Relaxed structures: FeIr3

In FeIr3, one Fe atom in 8 was replaced by Mn, Co or Ru. All runs used one cell of 32 atoms, in which the atoms and the lattice relaxed.

Mn substituting for Fe in FeIr3 (Pm-3m), 1 in 8, spin-polarized, relaxed in r2SCAN:
{"group": "Pm-3m", "cell": {"a": 7.624}, "sites": [["Fe", "1b", 0.5, 0.5, 0.5], ["Fe", "3c", 0, 0.5, 0.5], ["Fe", "3d", 0, 0, 0.5], ["Ir", "12i", 0, 0.2506, 0.2506], ["Ir", "12j", 0.2502, 0.2502, 0.5], ["Mn", "1a", 0, 0, 0]]}

Mn substituting for Fe in FeIr3 (Pm-3m), 1 in 8, spin-polarized, relaxed in PBEsol (doubtful):
{"group": "Pm-3m", "cell": {"a": 7.528}, "sites": [["Fe", "1b", 0.5, 0.5, 0.5], ["Fe", "3c", 0, 0.5, 0.5], ["Fe", "3d", 0, 0, 0.5], ["Ir", "12i", 0, 0.2497, 0.2497], ["Ir", "12j", 0.2492, 0.2492, 0.5], ["Mn", "1a", 0, 0, 0]]}

Co substituting for Fe in FeIr3 (Pm-3m), 1 in 8, spin-polarized, relaxed in r2SCAN:
{"group": "Pm-3m", "cell": {"a": 7.619}, "sites": [["Co", "1a", 0, 0, 0], ["Fe", "1b", 0.5, 0.5, 0.5], ["Fe", "3c", 0, 0.5, 0.5], ["Fe", "3d", 0, 0, 0.5], ["Ir", "12i", 0, 0.2489, 0.2489], ["Ir", "12j", 0.25, 0.25, 0.5]]}

Co substituting for Fe in FeIr3 (Pm-3m), 1 in 8, spin-polarized, relaxed in PBEsol (doubtful):
{"group": "Pm-3m", "cell": {"a": 7.522}, "sites": [["Co", "1a", 0, 0, 0], ["Fe", "1b", 0.5, 0.5, 0.5], ["Fe", "3c", 0, 0.5, 0.5], ["Fe", "3d", 0, 0, 0.5], ["Ir", "12i", 0, 0.2505, 0.2505], ["Ir", "12j", 0.2499, 0.2499, 0.5]]}

Ru substituting for Fe in FeIr3 (Pm-3m), 1 in 8, spin-polarized, relaxed in r2SCAN:
{"group": "Pm-3m", "cell": {"a": 7.63}, "sites": [["Fe", "1b", 0.5, 0.5, 0.5], ["Fe", "3c", 0, 0.5, 0.5], ["Fe", "3d", 0, 0, 0.5], ["Ir", "12i", 0, 0.2492, 0.2492], ["Ir", "12j", 0.2502, 0.2502, 0.5], ["Ru", "1a", 0, 0, 0]]}

Ru substituting for Fe in FeIr3 (Pm-3m), 1 in 8, spin-polarized, relaxed in PBEsol (doubtful):
{"group": "Pm-3m", "cell": {"a": 7.545}, "sites": [["Fe", "1b", 0.5, 0.5, 0.5], ["Fe", "3c", 0, 0.5, 0.5], ["Fe", "3d", 0, 0, 0.5], ["Ir", "12i", 0, 0.251, 0.251], ["Ir", "12j", 0.2498, 0.2498, 0.5], ["Ru", "1a", 0, 0, 0]]}
